Crystal record: Ti3Nb2Ru5 (P4/mmm)

The starting structure is that of TiRu (Pm-3m), with 2/5 of the Ti replaced by Nb in one ordered arrangement.

r2SCAN: meta-GGA DFT (our DFT code), gave the structure
HSE06: hybrid DFT (our DFT code), at the r2SCAN geometry
PBEsol: plane-wave DFT (our DFT code), relaxed for itself
PET-OMat-S: machine-learned potential, relaxed for itself

Computing times, on virtual CPUs of a shared AMD EPYC server
Method | k-points | One run
r2SCAN (our DFT code) | 11×11×2 | 58 s on 1 CPU
r2SCAN (VASP) | 11×11×2 | not given
PBEsol (our DFT code) | 11×11×2 | 37 s on 1 CPU
r2SCAN (our DFT code, second run) | 11×11×2 | 40 s on 1 CPU
HSE06 (our DFT code) | 10×10×2 | 45 s on 6 CPUs
PET-OMat-S | n/a | under 1 s on 1 CPU
One run is the wall time to compute the 10-atom cell from scratch, at fixed geometry with those k-points, plus any analysis of its bands, orbitals and charges, which differs between methods.

HSE06 tends to make a metal's bands too wide and its moments too large, so a GGA is often nearer to measurement. The density of states is a broadened average over interpolated bands, and can be 20% or more from the value at the Fermi level itself.

The crystal is tetragonal, P4/mmm (No. 123), with a = 3.086 Å, c = 15.668 Å. Its sites are Ti 2g (0, 0, 0.0974), 1b (0, 0, 1/2); Nb 2g (0, 0, 0.2986); Ru 2h (1/2, 1/2, 0.1930), 1c (1/2, 1/2, 0), 2h (1/2, 1/2, 0.4043).

Property | r2SCAN | HSE06 | PBEsol | PET-OMat-S
Formation energy (eV/atom) | −0.612 | n/a | −0.533 | −0.521
Volume per atom (Å³) | 14.92 | n/a | 14.64 | 15.18
Bulk modulus (GPa) | n/a | n/a | 244 | 215
Density of states at E_F (states/eV per atom) | 0.60 | 0.38 | 0.68 | n/a
Shear modulus (GPa) | n/a | n/a | 95 | 86
Debye temperature from elasticity (K) | n/a | n/a | 431 | 414
Highest phonon at Γ (cm⁻¹) | n/a | n/a | 335 | 332

It has no band gap in r2SCAN, and the states at the Fermi level are mainly Ru d and Nb d. It has none in HSE06 either.

At 0 K, PBEsol finds no imaginary vibration at the zone centre.